Relaxed structures: ScAl2Ga6

In ScAl2Ga6, every Sc atom was replaced by Y, Er, Lu or Hf. Each began in the structure of ScAl2Ga6, and the atoms and the lattice relaxed within its symmetry.

ScAl2Ga6 (P6/mmm), unstable to distortion according to a learned potential, relaxed in r2SCAN (VASP):
{"group": "P6/mmm", "cell": {"a": 7.785, "c": 2.947}, "sites": [["Al", "2c", "1/3", "2/3", 0], ["Ga", "6k", 0, 0.3371, 0.5], ["Sc", "1a", 0, 0, 0]]}

ScAl2Ga6 (P6/mmm), unstable to distortion according to a learned potential, relaxed in PBEsol (VASP):
{"group": "P6/mmm", "cell": {"a": 7.78, "c": 2.934}, "sites": [["Al", "2c", "1/3", "2/3", 0], ["Ga", "6k", 0, 0.3364, 0.5], ["Sc", "1a", 0, 0, 0]]}

ScAl2Ga6 (P6/mmm), unstable to distortion according to a learned potential, relaxed in r2SCAN-L (VASP):
{"group": "P6/mmm", "cell": {"a": 7.792, "c": 2.955}, "sites": [["Al", "2c", "1/3", "2/3", 0], ["Ga", "6k", 0, 0.3366, 0.5], ["Sc", "1a", 0, 0, 0]]}

YAl2Ga6 (P6/mmm), unstable to distortion according to a learned potential, relaxed in PBEsol (VASP):
{"group": "P6/mmm", "cell": {"a": 7.848, "c": 3.04}, "sites": [["Al", "2c", "1/3", "2/3", 0], ["Ga", "6k", 0, 0.3406, 0.5], ["Y", "1a", 0, 0, 0]]}

YAl2Ga6 (P6/mmm), unstable to distortion according to a learned potential, relaxed in r2SCAN-L (VASP):
{"group": "P6/mmm", "cell": {"a": 7.831, "c": 3.132}, "sites": [["Al", "2c", "1/3", "2/3", 0], ["Ga", "6k", 0, 0.3414, 0.5], ["Y", "1a", 0, 0, 0]]}

LuAl2Ga6 (P6/mmm), unstable to distortion according to a learned potential, relaxed in PBEsol (VASP):
{"group": "P6/mmm", "cell": {"a": 7.838, "c": 2.981}, "sites": [["Al", "2c", "1/3", "2/3", 0], ["Ga", "6k", 0, 0.3389, 0.5], ["Lu", "1a", 0, 0, 0]]}

LuAl2Ga6 (P6/mmm), unstable to distortion according to a learned potential, relaxed in r2SCAN-L (VASP):
{"group": "P6/mmm", "cell": {"a": 7.858, "c": 3.019}, "sites": [["Al", "2c", "1/3", "2/3", 0], ["Ga", "6k", 0, 0.3396, 0.5], ["Lu", "1a", 0, 0, 0]]}

HfAl2Ga6 (P6/mmm), unstable to distortion according to a learned potential, relaxed in PBEsol (VASP):
{"group": "P6/mmm", "cell": {"a": 7.841, "c": 2.861}, "sites": [["Al", "2c", "1/3", "2/3", 0], ["Ga", "6k", 0, 0.3356, 0.5], ["Hf", "1a", 0, 0, 0]]}

HfAl2Ga6 (P6/mmm), unstable to distortion according to a learned potential, relaxed in r2SCAN-L (VASP):
{"group": "P6/mmm", "cell": {"a": 7.879, "c": 2.87}, "sites": [["Al", "2c", "1/3", "2/3", 0], ["Ga", "6k", 0, 0.336, 0.5], ["Hf", "1a", 0, 0, 0]]}
